Ag2Tl (Cm)

This crystal was built from Ag2Al (Cm) by replacing Al by Tl.

The geometry is from r2SCAN (our DFT code, 500 eV cutoff) under symmetry constraints. Values from PBEsol (our DFT code), the machine-learned potential PET-OMat-S and BEEF-vdW (VASP) follow a separate relaxation.

Computing times, on virtual CPUs of a shared AMD EPYC server
Method | k-points | One run
r2SCAN (our DFT code) | 12×12×5 | 2.8 min on 1 CPU
PBEsol (our DFT code) | 12×12×5 | 1.8 min on 1 CPU
BEEF-vdW (VASP) | 12×12×5 | not given
r2SCAN+D4 (our DFT code) | 12×12×5 | 2.5 min on 2 CPUs
PET-OMat-S | n/a | under 1 s on 1 CPU
One run is the wall time to compute the 6-atom cell from scratch, at fixed geometry with those k-points, plus any analysis of its bands, orbitals and charges, which differs between methods.

BEEF-vdW is a GGA with nonlocal correlation for dispersion forces, fitted with surface chemistry in mind. The density of states is a broadened average over interpolated bands, and can be 20% or more from the value at the Fermi level itself.

The crystal is monoclinic (Cm). Its primitive cell in fractional coordinates:
a, b, c = 5.758, 5.758, 7.428 Å; α, β, γ = 93.46°, 93.46°, 31.06°
Tl 0.5587 0.5587 0.7292
Tl 0.3109 0.3109 0.0478
Ag 0.0483 0.0483 0.0754
Ag 0.931 0.931 0.4001
Ag 0.6614 0.6614 0.359
Ag 0.2896 0.2896 0.6351

At 0 K, r2SCAN finds no imaginary vibration at the zone centre, though PET-OMat-S finds almost no stiffness against one strain. In r2SCAN it is unstable against its elements.

Property | Method and value
Formation energy (eV/atom) | r2SCAN gives 0.120, PBEsol gives 0.118, PET-OMat-S gives 0.100, BEEF-vdW gives 0.119
Volume per atom (Å³) | r2SCAN gives 21.14, PBEsol gives 20.12, PET-OMat-S gives 22.05, BEEF-vdW gives 23.29
Bulk modulus (GPa) | PBEsol gives 66
Density of states at E_F (states/eV per atom) | r2SCAN gives 0.38, PBEsol gives 0.37, BEEF-vdW gives 0.42
Highest phonon at Γ (cm⁻¹) | r2SCAN gives 152, PBEsol gives 160, PET-OMat-S gives 144

It has no band gap in r2SCAN. The hybrid HSE06 in our DFT code has no result, as it relaxes the crystal to another structure. The hybrid HSEsol in our DFT code has no result, as it relaxes the crystal to another structure.